Relaxed structures: GaAlS3

One point defect at a time was put into GaAlS3: Al vacancy; S vacancy (site 1 of 2); Al interstitial. The perfect cell has 70 atoms. Its lattice was held, and the atoms relaxed.

GaAlS3 (R32), relaxed in r2SCAN:
{"group": "R32", "cell": {"a": 6.096, "c": 16.519}, "sites": [["Al", "6c", 0, 0, 0.1007], ["Ga", "6c", 0, 0, 0.3984], ["S", "9d", 0, 0.7006, 0], ["S", "9e", 0, 0.3094, 0.5]]}

A neutral Al vacancy in GaAlS3 (R32), 70-atom cell, spin-polarized, relaxed in r2SCAN:
{"group": "R3", "cell": {"a": 16.128, "c": 16.519}, "sites": [["Al", "3a", 0, 0, 0.0946], ["Al", "9b", 0.0469, 0.2382, 0.7678], ["Al", "9b", 0.0475, 0.2387, 0.5662], ["Al", "9b", 0.1414, 0.7127, 0.1002], ["Al", "9b", 0.1425, 0.7147, 0.8994], ["Ga", "3a", 0, 0, 0.3985], ["Ga", "3a", 0, 0, 0.6017], ["Ga", "9b", 0.0466, 0.2362, 0.2674], ["Ga", "9b", 0.0487, 0.2392, 0.0655], ["Ga", "9b", 0.1457, 0.7157, 0.3988], ["Ga", "9b", 0.1468, 0.7103, 0.6034], ["S", "9b", 0.0038, 0.326, 0.1662], ["S", "9b", 0.0134, 0.6713, 0.0008], ["S", "9b", 0.0369, 0.5671, 0.1676], ["S", "9b", 0.0381, 0.8906, 0.3332], ["S", "9b", 0.049, 0.5648, 0.8355], ["S", "9b", 0.0493, 0.9179, 0.0016], ["S", "9b", 0.0547, 0.5813, 0.5004], ["S", "9b", 0.0629, 0.9103, 0.6663], ["S", "9b", 0.1329, 0.0449, 0.4999], ["S", "9b", 0.134, 0.3675, 0.666], ["S", "9b", 0.1362, 0.389, 0.3318], ["S", "9b", 0.146, 0.042, 0.1662], ["S", "9b", 0.1527, 0.0599, 0.8307], ["S", "9b", 0.1583, 0.3869, 0.0005]]}

A neutral Al vacancy in GaAlS3 (R32), 70-atom cell, spin-polarized, relaxed in PBEsol (doubtful):
{"group": "R3", "cell": {"a": 16.08, "c": 16.434}, "sites": [["Al", "3a", 0, 0, 0.0944], ["Al", "9b", 0.0456, 0.237, 0.7688], ["Al", "9b", 0.0479, 0.2389, 0.5663], ["Al", "9b", 0.1414, 0.7127, 0.1003], ["Al", "9b", 0.1422, 0.7147, 0.8994], ["Ga", "3a", 0, 0, 0.3985], ["Ga", "3a", 0, 0, 0.6025], ["Ga", "9b", 0.0466, 0.2365, 0.2676], ["Ga", "9b", 0.049, 0.2383, 0.065], ["Ga", "9b", 0.1461, 0.7161, 0.3999], ["Ga", "9b", 0.148, 0.7109, 0.6034], ["S", "9b", 0.0044, 0.3258, 0.1661], ["S", "9b", 0.0136, 0.6715, 0.0007], ["S", "9b", 0.0367, 0.5676, 0.1678], ["S", "9b", 0.0376, 0.89, 0.3331], ["S", "9b", 0.0494, 0.5643, 0.8354], ["S", "9b", 0.0499, 0.9203, 0.999], ["S", "9b", 0.055, 0.5816, 0.5003], ["S", "9b", 0.0635, 0.9104, 0.6665], ["S", "9b", 0.1322, 0.0445, 0.4999], ["S", "9b", 0.1334, 0.3666, 0.6665], ["S", "9b", 0.1363, 0.3892, 0.3319], ["S", "9b", 0.1461, 0.0417, 0.166], ["S", "9b", 0.1508, 0.0599, 0.8311], ["S", "9b", 0.1587, 0.387, 0.0003]]}

A neutral S vacancy (site 1 of 2) in GaAlS3 (R32), 70-atom cell, relaxed in r2SCAN:
69
Lattice="9.1436 -1.7597 -5.5062 3.0479 -8.7984 5.5062 -6.0957 -7.0387 -5.5062" pbc="T T T"
Al 3.059 -8.803 -9.335
S 1.903 -10.593 -8.26
S 5.178 -8.931 -8.26
S 2.102 -6.973 -8.167
Al -0.048 -6.904 -7.269
Al 3.107 -12.333 -7.143
Al 6.032 -7.029 -7.113
Ga -0.06 -10.768 -6.766
Ga 6.044 -10.553 -6.535
Ga 3.118 -5.318 -6.507
S 3.979 -13.911 -5.468
S 1.216 -12.314 -5.517
S 3.912 -10.723 -5.534
S 7.03 -8.634 -5.51
S -1.697 -7.068 -5.471
S 4.247 -7.113 -5.504
S 0.932 -5.534 -5.495
S 7.016 -5.479 -5.472
Ga 2.207 -8.855 -5.089
Ga 6.141 -3.528 -4.498
Ga 6.124 -14.026 -4.399
Ga -2.987 -8.802 -4.408
Al 3.095 -12.241 -3.834
Al 6.053 -7.14 -3.821
Al -0.018 -6.889 -3.659
S 1.873 -14 -2.765
S 2.045 -10.414 -2.809
S -1.079 -8.787 -2.81
S 2.102 -7.118 -2.774
S 5.079 -5.198 -2.811
S 7.983 -14.05 -2.736
S 5.168 -12.452 -2.721
S -0.939 -12.445 -2.738
S -3.938 -10.432 -2.748
S 8.229 -10.431 -2.73
S 4.994 -8.88 -2.734
S 8.214 -7.169 -2.736
S -0.989 -5.068 -2.708
S 1.89 -3.514 -2.736
S 5.222 -1.883 -2.677
Al 0.031 -10.557 -1.649
Al 6.125 -10.532 -1.624
Al 2.998 -5.3 -1.625
Ga 3.076 -8.814 -1.309
Ga 0.02 -14.076 -1.056
Ga 9.154 -8.777 -1.084
Ga -0.001 -3.482 -1.045
S -2.115 -14.244 0.042
S 0.925 -12.149 0.027
S 7.034 -12.125 0.037
S 4.275 -10.552 0.012
S -1.809 -10.532 0.003
S 10.391 -10.545 0.02
S 0.959 -8.98 -0.002
S 3.939 -6.891 0.001
S 1.22 -5.247 0.042
S 4.001 -3.701 0.001
S 0.95 -1.569 0.021
S 7.058 -8.983 0.085
Ga 6.06 -7.029 1.048
Ga 3.081 -12.29 1.068
Ga 0.027 -7.064 1.076
Al 6.11 -10.561 1.693
Al 0.029 -10.532 1.667
Al 3.074 -5.293 1.669
S 2.124 -10.662 2.775
S 5.184 -8.666 2.791
S 1.908 -7.034 2.773
Al 3.07 -8.786 3.861

A neutral S vacancy (site 1 of 2) in GaAlS3 (R32), 70-atom cell, relaxed in PBEsol:
69
Lattice="9.1164 -1.7544 -5.4782 3.0388 -8.7722 5.4782 -6.0776 -7.0178 -5.4782" pbc="T T T"
Al 3.053 -8.776 -9.287
S 1.896 -10.56 -8.222
S 5.168 -8.91 -8.222
S 2.11 -6.942 -8.127
Al -0.04 -6.893 -7.225
Al 3.099 -12.294 -7.106
Al 6.011 -7.011 -7.076
Ga -0.039 -10.705 -6.704
Ga 6.03 -10.52 -6.503
Ga 3.113 -5.298 -6.467
S 1.229 -12.278 -5.483
S 3.891 -10.677 -5.507
S 7.006 -8.6 -5.482
S 4.226 -7.105 -5.467
S 0.928 -5.522 -5.467
S 3.964 -13.862 -5.436
S -1.687 -7.051 -5.443
S 6.986 -5.474 -5.441
Ga 2.177 -8.807 -5.059
Ga 6.12 -3.518 -4.46
Ga 6.103 -13.991 -4.372
Ga -2.986 -8.779 -4.39
Al 3.085 -12.202 -3.815
Al 6.036 -7.114 -3.796
Al -0.017 -6.878 -3.646
S 1.861 -13.959 -2.75
S 2.033 -10.367 -2.813
S -1.094 -8.764 -2.785
S 2.112 -7.112 -2.783
S 5.077 -5.167 -2.793
S 7.953 -14.008 -2.718
S -0.932 -12.42 -2.723
S 5.156 -12.423 -2.698
S -3.923 -10.396 -2.734
S 8.209 -10.392 -2.717
S 4.956 -8.867 -2.748
S 8.194 -7.152 -2.723
S -0.987 -5.046 -2.698
S 1.875 -3.504 -2.721
S 5.21 -1.882 -2.671
Al 0.029 -10.529 -1.643
Al 6.105 -10.496 -1.621
Al 2.998 -5.283 -1.626
Ga 3.065 -8.791 -1.287
Ga 9.129 -8.752 -1.072
Ga 0.026 -14.04 -1.047
Ga -0.005 -3.477 -1.036
S -2.111 -14.209 0.039
S 0.919 -12.106 0.025
S 7.011 -12.079 0.034
S -1.797 -10.504 0.005
S 4.268 -10.521 0.009
S 10.366 -10.514 0.019
S 0.957 -8.958 -0.007
S 3.925 -6.867 -0.006
S 1.226 -5.234 0.037
S 3.987 -3.696 0.001
S 0.942 -1.56 0.019
S 7.032 -8.961 0.079
Ga 6.045 -7.009 1.046
Ga 3.07 -12.259 1.065
Ga 0.026 -7.041 1.072
Al 0.028 -10.502 1.659
Al 6.09 -10.531 1.686
Al 3.066 -5.277 1.659
S 2.122 -10.64 2.759
S 5.173 -8.634 2.774
S 1.894 -7.013 2.757
Al 3.06 -8.76 3.839

A neutral Al interstitial in GaAlS3 (R32), 70-atom cell, relaxed in r2SCAN:
{"group": "R3", "cell": {"a": 16.128, "c": 16.519}, "sites": [["Al", "3a", 0, 0, 0.0633], ["Al", "3a", 0, 0, 0.2505], ["Al", "3a", 0, 0, 0.888], ["Al", "9b", 0.0453, 0.2396, 0.7086], ["Al", "9b", 0.0522, 0.2402, 0.9085], ["Al", "9b", 0.1418, 0.7127, 0.0419], ["Al", "9b", 0.1423, 0.7147, 0.2426], ["Ga", "3a", 0, 0, 0.5266], ["Ga", "3a", 0, 0, 0.7119], ["Ga", "9b", 0.0452, 0.2388, 0.412], ["Ga", "9b", 0.0471, 0.2392, 0.21], ["Ga", "9b", 0.1376, 0.7113, 0.7461], ["Ga", "9b", 0.1418, 0.717, 0.5438], ["S", "9b", 0.0001, 0.3251, 0.3096], ["S", "9b", 0.0149, 0.6694, 0.1435], ["S", "9b", 0.0389, 0.889, 0.475], ["S", "9b", 0.0395, 0.568, 0.3118], ["S", "9b", 0.0402, 0.91, 0.15], ["S", "9b", 0.0492, 0.5629, 0.9773], ["S", "9b", 0.0524, 0.5818, 0.643], ["S", "9b", 0.0542, 0.9093, 0.8117], ["S", "9b", 0.1345, 0.3668, 0.808], ["S", "9b", 0.1362, 0.3907, 0.478], ["S", "9b", 0.1381, 0.0409, 0.6345], ["S", "9b", 0.1393, 0.0491, 0.9753], ["S", "9b", 0.1472, 0.0413, 0.3115], ["S", "9b", 0.1569, 0.3833, 0.1419]]}

A neutral Al interstitial in GaAlS3 (R32), 70-atom cell, relaxed in PBEsol:
{"group": "R3", "cell": {"a": 16.08, "c": 16.434}, "sites": [["Al", "3a", 0, 0, 0.0312], ["Al", "3a", 0, 0, 0.2067], ["Al", "3a", 0, 0, 0.3938], ["Al", "9b", 0.0455, 0.2392, 0.8518], ["Al", "9b", 0.0515, 0.2397, 0.0514], ["Al", "9b", 0.1416, 0.7126, 0.1845], ["Al", "9b", 0.1418, 0.7144, 0.3855], ["Ga", "3a", 0, 0, 0.6699], ["Ga", "3a", 0, 0, 0.8553], ["Ga", "9b", 0.0452, 0.2388, 0.5552], ["Ga", "9b", 0.047, 0.2395, 0.353], ["Ga", "9b", 0.1383, 0.7115, 0.8885], ["Ga", "9b", 0.1419, 0.7166, 0.6865], ["S", "9b", 0.0003, 0.3251, 0.4527], ["S", "9b", 0.0149, 0.6695, 0.286], ["S", "9b", 0.0387, 0.8883, 0.6179], ["S", "9b", 0.0388, 0.5678, 0.4546], ["S", "9b", 0.0398, 0.9097, 0.294], ["S", "9b", 0.0492, 0.5623, 0.1203], ["S", "9b", 0.0529, 0.5822, 0.7856], ["S", "9b", 0.055, 0.9099, 0.9534], ["S", "9b", 0.1341, 0.3664, 0.9508], ["S", "9b", 0.1364, 0.391, 0.6209], ["S", "9b", 0.1373, 0.0401, 0.7761], ["S", "9b", 0.1398, 0.0504, 0.1186], ["S", "9b", 0.1476, 0.0408, 0.4545], ["S", "9b", 0.1577, 0.3835, 0.2847]]}
